Relaxed structures: Co2Pt2Cu3

The amount of Ni in Co2Pt2Cu3 was varied, by putting it in place of one Pt atom (next to 3 Co, 3 Cu and 6 Pt) in cells of 28 and 14 atoms. In each cell the atoms and the lattice relaxed.

Co2Pt2Cu3 (R3m), spin-polarized, relaxed in r2SCAN (our DFT code):
{"group": "R3m", "cell": {"a": 2.643, "c": 44.46}, "sites": [["Co", "3a", 0, 0, 0.1403], ["Co", "3a", 0, 0, 0.715], ["Cu", "3a", 0, 0, 0.0031], ["Cu", "3a", 0, 0, 0.4277], ["Cu", "3a", 0, 0, 0.5715], ["Pt", "3a", 0, 0, 0.287], ["Pt", "3a", 0, 0, 0.8554]]}

Co2Pt2Cu3 (R3m), spin-polarized, relaxed in GAM (VASP):
{"group": "R3m", "cell": {"a": 2.679, "c": 45.349}, "sites": [["Co", "3a", 0, 0, 0.1411], ["Co", "3a", 0, 0, 0.7152], ["Cu", "3a", 0, 0, 0.0026], ["Cu", "3a", 0, 0, 0.4281], ["Cu", "3a", 0, 0, 0.5712], ["Pt", "3a", 0, 0, 0.2868], ["Pt", "3a", 0, 0, 0.8551]]}

Ni substituting for Pt (next to 3 Co, 3 Cu and 6 Pt) in Co2Pt2Cu3 (R3m), 12.5% Ni, spin-polarized, relaxed in r2SCAN (our DFT code):
{"group": "R3m", "cell": {"a": 5.243, "c": 44.433}, "sites": [["Co", "3a", 0, 0, 0.2849], ["Co", "3a", 0, 0, 0.8594], ["Co", "9b", 0.0012, 0.5006, 0.2848], ["Co", "9b", 0.0117, 0.5059, 0.8589], ["Cu", "3a", 0, 0, 0.4289], ["Cu", "3a", 0, 0, 0.5714], ["Cu", "3a", 0, 0, 0.9969], ["Cu", "9b", 0.1668, 0.3336, 0.9054], ["Cu", "9b", 0.1668, 0.3337, 0.3303], ["Cu", "9b", 0.1692, 0.3384, 0.7627], ["Ni", "3a", 0, 0, 0.1447], ["Pt", "3a", 0, 0, 0.7136], ["Pt", "9b", 0.0001, 0.5001, 0.7133], ["Pt", "9b", 0.0002, 0.5001, 0.1447]]}

Ni substituting for Pt (next to 3 Co, 3 Cu and 6 Pt) in Co2Pt2Cu3 (R3m), 12.5% Ni, spin-polarized, relaxed in PBEsol (our DFT code):
{"group": "R3m", "cell": {"a": 5.213, "c": 43.732}, "sites": [["Co", "3a", 0, 0, 0.2844], ["Co", "3a", 0, 0, 0.8598], ["Co", "9b", 0.0018, 0.5009, 0.2842], ["Co", "9b", 0.0125, 0.5063, 0.8593], ["Cu", "3a", 0, 0, 0.4292], ["Cu", "3a", 0, 0, 0.5714], ["Cu", "3a", 0, 0, 0.9961], ["Cu", "9b", 0, 0.5, 0.5721], ["Cu", "9b", 0.1668, 0.3336, 0.3296], ["Cu", "9b", 0.169, 0.338, 0.7631], ["Ni", "3a", 0, 0, 0.1456], ["Pt", "3a", 0, 0, 0.7132], ["Pt", "9b", 0.0001, 0.5001, 0.713], ["Pt", "9b", 0.0001, 0.5001, 0.1454]]}

Ni substituting for Pt (next to 3 Co, 3 Cu and 6 Pt) in Co2Pt2Cu3 (R3m), 12.5% Ni, spin-polarized, relaxed in GAM (VASP):
{"group": "R3m", "cell": {"a": 5.321, "c": 45.25}, "sites": [["Co", "3a", 0, 0, 0.2152], ["Co", "3a", 0, 0, 0.6413], ["Co", "9b", 0.1671, 0.3342, 0.5487], ["Co", "9b", 0.1703, 0.3406, 0.9752], ["Cu", "3a", 0, 0, 0.071], ["Cu", "3a", 0, 0, 0.5026], ["Cu", "3a", 0, 0, 0.9288], ["Cu", "9b", 0.0003, 0.5001, 0.5025], ["Cu", "9b", 0.0005, 0.5003, 0.9284], ["Cu", "9b", 0.0034, 0.5017, 0.0704], ["Ni", "3a", 0, 0, 0.3547], ["Pt", "3a", 0, 0, 0.7863], ["Pt", "9b", 0.1667, 0.3334, 0.6884], ["Pt", "9b", 0.1668, 0.3335, 0.1198]]}

Ni substituting for Pt (next to 3 Co, 3 Cu and 6 Pt) in Co2Pt2Cu3 (R3m), 25% Ni, spin-polarized, relaxed in r2SCAN (our DFT code):
14
Lattice="-1.3055 2.2613 0 1.3055 2.2613 0 0 -1.5075 -29.4436" pbc="T T T"
Cu 0 3.015 -29.196
Co 0 1.508 -27.17
Cu 0 0 -25.12
Co 0 3.015 -23.059
Ni 0 1.508 -21.127
Cu 0 0 -19.128
Pt 0 3.015 -16.927
Cu 0 1.508 -14.71
Co 0 0 -12.683
Cu 0 3.015 -10.623
Co 0 1.508 -8.568
Pt 0 0 -6.387
Cu 0 3.015 -4.16
Pt 0 1.508 -1.97

Ni substituting for Pt (next to 3 Co, 3 Cu and 6 Pt) in Co2Pt2Cu3 (R3m), 25% Ni, spin-polarized, relaxed in PBEsol (our DFT code):
14
Lattice="-1.2989 2.2498 0 1.2989 2.2498 0 0 -1.4999 -28.9872" pbc="T T T"
Cu 0 3 -28.722
Co 0 1.5 -26.734
Cu 0 0 -24.735
Co 0 3 -22.713
Ni 0 1.5 -20.828
Cu 0 0 -18.839
Pt 0 3 -16.644
Cu 0 1.5 -14.448
Co 0 0 -12.46
Cu 0 3 -10.458
Co 0 1.5 -8.454
Pt 0 0 -6.322
Cu 0 3 -4.116
Pt 0 1.5 -1.93

Ni substituting for Pt (next to 3 Co, 3 Cu and 6 Pt) in Co2Pt2Cu3 (R3m), 25% Ni, spin-polarized, relaxed in GAM (VASP):
14
Lattice="-1.3252 2.2953 0 1.3252 2.2953 0 0 -1.5302 -30.0087" pbc="T T T"
Cu 0 3.06 -29.805
Co 0 1.53 -27.715
Cu 0 0 -25.616
Co 0 3.06 -23.501
Ni 0 1.53 -21.548
Cu 0 0 -19.465
Pt 0 3.06 -17.23
Cu 0 1.53 -14.991
Co 0 0 -12.899
Cu 0 3.06 -10.793
Co 0 1.53 -8.685
Pt 0 0 -6.518
Cu 0 3.06 -4.264
Pt 0 1.53 -2.035
